Crystal record: ZrPdNi2Si4 (Pm)

The starting structure is that of NiSi (Pnma), with 1/4 of the Ni replaced by Zr and 1/4 of the Ni replaced by Pd in one ordered arrangement.

Structure relaxed by PBEsol in the program VASP. Relaxed separately: the machine-learned potential PET-OMat-S.

Computing times, on virtual CPUs of a shared server
Method | k-points | One run
PBEsol (VASP) | 6×10×3 | 3 min on 4 CPUs
r2SCAN (VASP) | 6×10×3 | 3.1 min on 16 CPUs
PET-OMat-S | n/a | under 1 s on 1 CPU
One run is the wall time to compute the 16-atom cell from scratch, at fixed geometry with those k-points, plus any analysis of its bands, orbitals and charges, which differs between methods.

The density of states is a broadened average over interpolated bands, and can be 20% or more from the value at the Fermi level itself. The properties listed below are for a state with no moment on Ni.

The crystal is monoclinic (Pm). Its primitive cell in fractional coordinates:
a, b, c = 5.44, 3.62, 11.462 Å; α, β, γ = 90°, 96.61°, 90°
Si 0.7746 0.5 0.3296
Si 0.0933 0 0.235
Si 0.2971 0.5 0.447
Si 0.6334 0 0.0219
Si 0.9021 0.5 0.7817
Si 0.1943 0 0.6989
Si 0.4288 0.5 0.8919
Si 0.6953 0 0.5422
Ni 0.4656 0 0.3571
Ni 0.9965 0 0.4228
Ni 0.5878 0 0.8186
Ni 0.0105 0.5 0.5866
Zr 0.4024 0.5 0.151
Zr 0.1024 0 0.9464
Pd 0.8939 0.5 0.1202
Pd 0.522 0.5 0.6489

At 0 K, PET-OMat-S finds no imaginary vibration in a supercell of 64 atoms.

Property | PBEsol | PET-OMat-S
Formation energy (eV/atom) | −0.553 | −0.463
Volume per atom (Å³) | 14.01 | 14.38
Bulk modulus (GPa) | n/a | 137
Density of states within 0.4 eV of E_F (states/eV per atom) | 0.42 | n/a

It has no band gap in PBEsol.